Relaxed structures from a DFT study of C on Si's site in Si (Fd-3m); neutral

They can include metastable forms, forms that only their symmetry keeps from distorting, and reference structures, such as a clean host or a free molecule. Many lattices were held, and may come from another functional.

A supercell with the defect (1 C and 63 Si atoms), relaxed in r2SCAN:
64
Lattice="0 0 10.8796 0 -10.8796 0 10.8796 0 0" pbc="T T T"
C 0.681 -10.2 0.679
Si 6.121 -10.2 0.679
Si 3.338 -7.543 0.685
Si 8.903 -7.543 0.673
Si 0.681 -4.761 0.679
Si 6.121 -4.761 0.679
Si 3.338 -1.978 0.673
Si 8.903 -1.978 0.685
Si 10.388 -9.028 1.852
Si 1.85 -0.49 1.852
Si 4.756 -8.837 2.043
Si 2.041 -6.122 2.043
Si 7.509 -6.149 2.037
Si 4.729 -3.369 2.037
Si 10.197 -3.396 2.043
Si 7.482 -0.681 2.043
Si 3.338 -10.195 3.336
Si 8.903 -10.206 3.337
Si 0.687 -7.543 3.336
Si 0.675 -1.978 3.337
Si 6.125 -7.482 3.398
Si 3.399 -4.756 3.398
Si 8.842 -4.765 3.398
Si 6.116 -2.04 3.398
Si 7.509 -8.842 4.731
Si 10.202 -6.149 4.731
Si 2.036 -3.369 4.73
Si 4.729 -0.676 4.731
Si 2.041 -8.837 4.758
Si 4.76 -6.118 4.762
Si 7.478 -3.4 4.762
Si 10.197 -0.681 4.758
Si 0.681 -10.2 6.119
Si 6.121 -10.2 6.119
Si 3.399 -7.482 6.123
Si 8.842 -7.482 6.115
Si 0.681 -4.761 6.119
Si 6.121 -4.761 6.119
Si 3.399 -2.04 6.115
Si 8.842 -2.04 6.123
Si 4.729 -8.842 7.511
Si 10.197 -8.837 7.483
Si 2.036 -6.149 7.511
Si 7.478 -6.118 7.479
Si 4.76 -3.4 7.479
Si 10.202 -3.369 7.511
Si 2.041 -0.681 7.483
Si 7.509 -0.676 7.511
Si 6.116 -7.482 8.84
Si 3.399 -4.765 8.84
Si 8.842 -4.756 8.84
Si 6.125 -2.04 8.84
Si 3.338 -10.206 8.901
Si 8.903 -10.195 8.901
Si 0.675 -7.543 8.901
Si 0.687 -1.978 8.901
Si 7.482 -8.837 10.199
Si 4.729 -6.149 10.204
Si 10.197 -6.122 10.199
Si 2.041 -3.396 10.199
Si 7.509 -3.369 10.204
Si 4.756 -0.681 10.199
Si 1.85 -9.028 10.389
Si 10.388 -0.49 10.39

A supercell with the defect (1 C and 215 Si atoms), relaxed in r2SCAN:
216
Lattice="0 0 16.3194 0 -16.3194 0 16.3194 0 0" pbc="T T T"
C 0.681 -15.641 0.679
Si 6.111 -15.64 0.68
Si 11.569 -15.639 0.68
Si 3.327 -12.993 0.687
Si 14.353 -12.993 0.673
Si 8.84 -12.923 0.68
Si 0.68 -10.209 0.68
Si 6.092 -10.228 0.679
Si 11.588 -10.228 0.68
Si 3.397 -7.48 0.68
Si 8.84 -7.48 0.68
Si 14.282 -7.48 0.68
Si 0.68 -4.751 0.68
Si 6.092 -4.732 0.681
Si 11.588 -4.732 0.679
Si 3.328 -1.968 0.674
Si 8.84 -2.037 0.68
Si 14.353 -1.967 0.687
Si 15.836 -14.476 1.843
Si 1.844 -0.484 1.844
Si 4.752 -14.277 2.043
Si 10.203 -14.282 2.038
Si 2.042 -11.567 2.042
Si 7.476 -11.563 2.039
Si 12.967 -11.607 2.034
Si 10.212 -8.852 2.036
Si 4.756 -8.842 2.039
Si 15.641 -8.843 2.038
Si 2.037 -6.116 2.038
Si 7.467 -6.107 2.036
Si 12.923 -6.116 2.039
Si 4.711 -3.351 2.035
Si 10.202 -3.396 2.039
Si 15.637 -3.392 2.043
Si 7.476 -0.677 2.038
Si 12.926 -0.682 2.043
Si 3.327 -15.633 3.327
Si 14.353 -15.647 3.326
Si 0.687 -12.993 3.326
Si 0.673 -1.967 3.327
Si 8.84 -15.64 3.397
Si 6.118 -12.92 3.399
Si 11.572 -12.926 3.393
Si 3.4 -10.202 3.399
Si 8.842 -10.203 3.396
Si 14.286 -10.212 3.393
Si 0.68 -7.48 3.397
Si 6.117 -7.478 3.396
Si 11.562 -7.482 3.396
Si 8.838 -4.757 3.396
Si 14.28 -4.758 3.399
Si 3.394 -4.749 3.393
Si 6.109 -2.034 3.394
Si 11.562 -2.04 3.4
Si 12.967 -14.285 4.712
Si 15.645 -11.607 4.712
Si 2.034 -3.351 4.711
Si 4.711 -0.674 4.712
Si 2.042 -14.277 4.753
Si 7.476 -14.281 4.757
Si 4.76 -11.558 4.761
Si 10.205 -11.564 4.755
Si 2.038 -8.842 4.757
Si 7.48 -8.839 4.757
Si 12.924 -8.845 4.755
Si 4.755 -6.114 4.755
Si 10.199 -6.12 4.758
Si 15.641 -6.116 4.757
Si 7.474 -3.395 4.755
Si 12.918 -3.4 4.761
Si 10.202 -0.679 4.757
Si 15.637 -0.682 4.753
Si 0.68 -15.64 6.111
Si 6.092 -15.641 6.092
Si 11.588 -15.639 6.092
Si 3.4 -12.92 6.117
Si 8.842 -12.923 6.117
Si 14.286 -12.926 6.108
Si 0.68 -10.228 6.092
Si 6.121 -10.199 6.12
Si 11.561 -10.202 6.118
Si 3.397 -7.478 6.117
Si 8.84 -7.48 6.119
Si 14.283 -7.482 6.117
Si 6.118 -4.758 6.118
Si 11.559 -4.761 6.12
Si 0.681 -4.732 6.092
Si 3.394 -2.034 6.108
Si 8.838 -2.037 6.117
Si 14.28 -2.04 6.117
Si 4.756 -14.281 7.477
Si 10.212 -14.283 7.467
Si 15.641 -14.282 7.476
Si 2.038 -11.563 7.477
Si 7.48 -11.562 7.481
Si 12.924 -11.564 7.474
Si 15.643 -8.852 7.467
Si 4.757 -8.839 7.481
Si 10.2 -8.84 7.479
Si 2.036 -6.107 7.467
Si 7.478 -6.119 7.479
Si 12.922 -6.12 7.481
Si 4.755 -3.395 7.474
Si 10.199 -3.397 7.481
Si 15.641 -3.396 7.477
Si 2.037 -0.677 7.476
Si 7.467 -0.676 7.467
Si 12.923 -0.679 7.477
Si 3.397 -15.64 8.839
Si 8.84 -15.64 8.839
Si 14.282 -15.64 8.84
Si 0.68 -12.923 8.839
Si 6.117 -12.923 8.841
Si 11.562 -12.923 8.838
Si 3.397 -10.203 8.841
Si 8.84 -10.201 8.839
Si 14.283 -10.203 8.838
Si 0.68 -7.48 8.839
Si 6.119 -7.48 8.839
Si 11.561 -7.48 8.839
Si 3.397 -4.757 8.838
Si 8.84 -4.759 8.839
Si 14.283 -4.757 8.841
Si 0.68 -2.037 8.839
Si 6.117 -2.037 8.838
Si 11.562 -2.037 8.841
Si 2.037 -14.282 10.204
Si 7.467 -14.283 10.213
Si 12.923 -14.28 10.203
Si 4.755 -11.564 10.206
Si 10.199 -11.562 10.199
Si 15.641 -11.562 10.203
Si 2.036 -8.852 10.212
Si 7.478 -8.84 10.201
Si 12.922 -8.839 10.199
Si 4.757 -6.12 10.199
Si 10.2 -6.118 10.201
Si 15.643 -6.107 10.213
Si 2.039 -3.396 10.203
Si 7.48 -3.397 10.199
Si 12.924 -3.395 10.206
Si 4.756 -0.678 10.203
Si 10.212 -0.676 10.213
Si 15.642 -0.677 10.204
Si 0.68 -15.64 11.569
Si 6.092 -15.639 11.587
Si 11.588 -15.641 11.587
Si 3.394 -12.926 11.571
Si 8.838 -12.923 11.562
Si 14.28 -12.92 11.562
Si 0.681 -10.228 11.587
Si 6.118 -10.202 11.561
Si 11.559 -10.199 11.559
Si 3.397 -7.482 11.562
Si 8.84 -7.48 11.56
Si 14.283 -7.478 11.562
Si 6.121 -4.761 11.559
Si 11.562 -4.758 11.561
Si 0.679 -4.732 11.587
Si 3.4 -2.04 11.562
Si 8.842 -2.037 11.562
Si 14.286 -2.034 11.571
Si 10.202 -14.28 12.923
Si 15.637 -14.277 12.927
Si 7.474 -11.564 12.925
Si 12.918 -11.558 12.919
Si 4.755 -8.845 12.925
Si 10.199 -8.839 12.922
Si 15.641 -8.842 12.923
Si 2.039 -6.117 12.923
Si 7.48 -6.12 12.922
Si 12.924 -6.114 12.925
Si 4.761 -3.401 12.919
Si 10.205 -3.394 12.925
Si 2.042 -0.682 12.927
Si 7.477 -0.678 12.923
Si 4.711 -14.284 12.968
Si 2.034 -11.608 12.968
Si 15.644 -3.351 12.968
Si 12.968 -0.674 12.968
Si 8.84 -15.64 14.282
Si 6.109 -12.926 14.286
Si 11.562 -12.92 14.28
Si 3.394 -10.212 14.285
Si 8.838 -10.202 14.283
Si 14.28 -10.202 14.28
Si 0.68 -7.48 14.282
Si 6.117 -7.482 14.282
Si 11.562 -7.478 14.283
Si 3.4 -4.758 14.279
Si 8.842 -4.757 14.283
Si 14.286 -4.748 14.286
Si 6.118 -2.04 14.279
Si 11.572 -2.034 14.286
Si 3.328 -15.645 14.351
Si 14.353 -15.632 14.352
Si 0.673 -12.993 14.352
Si 0.686 -1.968 14.351
Si 7.476 -14.282 15.642
Si 12.926 -14.277 15.638
Si 4.711 -11.608 15.645
Si 10.202 -11.563 15.641
Si 15.637 -11.567 15.638
Si 7.467 -8.852 15.643
Si 2.037 -8.843 15.642
Si 12.923 -8.842 15.641
Si 4.756 -6.117 15.641
Si 10.212 -6.107 15.644
Si 15.642 -6.116 15.642
Si 2.042 -3.392 15.637
Si 7.477 -3.396 15.641
Si 12.968 -3.351 15.646
Si 4.752 -0.682 15.637
Si 10.203 -0.677 15.642
Si 1.844 -14.475 15.836
Si 15.835 -0.484 15.836

A supercell with the defect (1 C and 63 Si atoms), relaxed in HSE06 with r2SCAN's correction to the forces for the k-mesh:
64
Lattice="0 0 10.8634 0 -10.8634 0 10.8634 0 0" pbc="T T T"
C 0.68 -10.185 0.678
Si 6.112 -10.186 0.678
Si 3.332 -7.534 0.684
Si 8.892 -7.534 0.673
Si 0.68 -4.754 0.678
Si 6.112 -4.754 0.678
Si 3.332 -1.974 0.672
Si 8.892 -1.974 0.684
Si 10.376 -9.018 1.845
Si 1.843 -0.485 1.845
Si 4.749 -8.824 2.04
Si 2.038 -6.113 2.04
Si 7.499 -6.141 2.034
Si 4.721 -3.363 2.034
Si 10.182 -3.391 2.04
Si 7.47 -0.68 2.04
Si 3.332 -10.18 3.33
Si 8.892 -10.191 3.33
Si 0.685 -7.534 3.33
Si 0.674 -1.974 3.33
Si 6.116 -7.471 3.393
Si 8.829 -4.758 3.393
Si 3.395 -4.749 3.392
Si 6.107 -2.037 3.393
Si 7.499 -8.829 4.723
Si 10.187 -6.141 4.723
Si 2.032 -3.363 4.723
Si 4.721 -0.674 4.723
Si 2.038 -8.824 4.751
Si 4.753 -6.108 4.755
Si 7.466 -3.395 4.755
Si 10.181 -0.68 4.751
Si 0.68 -10.186 6.11
Si 6.112 -10.185 6.11
Si 3.395 -7.471 6.114
Si 8.829 -7.471 6.105
Si 0.68 -4.754 6.11
Si 6.112 -4.754 6.11
Si 3.395 -2.037 6.105
Si 8.829 -2.037 6.114
Si 4.721 -8.83 7.501
Si 10.182 -8.824 7.473
Si 2.032 -6.14 7.501
Si 7.466 -6.108 7.469
Si 4.753 -3.395 7.468
Si 10.188 -3.363 7.5
Si 2.038 -0.68 7.472
Si 7.498 -0.674 7.5
Si 6.107 -7.471 8.827
Si 3.395 -4.758 8.827
Si 8.829 -4.749 8.827
Si 6.116 -2.037 8.827
Si 3.332 -10.191 8.889
Si 8.892 -10.18 8.89
Si 0.674 -7.534 8.89
Si 0.686 -1.974 8.89
Si 7.47 -8.824 10.184
Si 4.721 -6.141 10.19
Si 10.181 -6.113 10.184
Si 2.038 -3.391 10.184
Si 7.498 -3.363 10.19
Si 4.749 -0.68 10.184
Si 1.843 -9.018 10.378
Si 10.376 -0.485 10.378

A supercell with the defect (1 C and 63 Si atoms), relaxed in PBEsol with r2SCAN's correction to the forces for the k-mesh:
64
Lattice="0 0 10.8716 0 -10.8716 0 10.8716 0 0" pbc="T T T"
C 0.681 -10.194 0.678
Si 6.116 -10.193 0.678
Si 3.332 -7.542 0.682
Si 8.901 -7.542 0.674
Si 0.68 -4.757 0.678
Si 6.116 -4.757 0.679
Si 3.332 -1.973 0.676
Si 8.9 -1.973 0.682
Si 10.388 -9.029 1.842
Si 1.841 -0.482 1.844
Si 4.753 -8.83 2.041
Si 2.04 -6.117 2.041
Si 7.505 -6.146 2.034
Si 4.723 -3.364 2.035
Si 10.189 -3.394 2.041
Si 7.476 -0.681 2.041
Si 3.332 -10.189 3.33
Si 8.901 -10.197 3.33
Si 0.685 -7.542 3.329
Si 0.676 -1.973 3.33
Si 6.121 -7.476 3.395
Si 3.397 -4.753 3.396
Si 8.835 -4.762 3.395
Si 6.112 -2.038 3.396
Si 7.505 -8.837 4.725
Si 10.197 -6.146 4.725
Si 2.033 -3.364 4.725
Si 4.724 -0.674 4.725
Si 2.04 -8.83 4.754
Si 4.757 -6.113 4.758
Si 7.472 -3.398 4.758
Si 10.189 -0.681 4.754
Si 0.68 -10.193 6.114
Si 6.116 -10.193 6.115
Si 3.397 -7.476 6.119
Si 8.835 -7.476 6.11
Si 0.68 -4.757 6.115
Si 6.116 -4.757 6.114
Si 3.397 -2.038 6.11
Si 8.835 -2.038 6.119
Si 4.723 -8.836 7.507
Si 10.189 -8.83 7.478
Si 2.033 -6.146 7.507
Si 7.472 -6.113 7.474
Si 4.757 -3.398 7.474
Si 10.195 -3.365 7.507
Si 2.039 -0.68 7.478
Si 7.505 -0.674 7.507
Si 6.112 -7.476 8.834
Si 3.397 -4.762 8.833
Si 8.835 -4.753 8.834
Si 6.121 -2.038 8.833
Si 3.332 -10.195 8.899
Si 8.9 -10.189 8.899
Si 0.676 -7.541 8.899
Si 0.683 -1.973 8.899
Si 7.476 -8.83 10.191
Si 4.723 -6.146 10.197
Si 10.189 -6.117 10.191
Si 2.039 -3.393 10.191
Si 7.505 -3.365 10.198
Si 4.752 -0.681 10.191
Si 1.841 -9.028 10.389
Si 10.386 -0.482 10.389
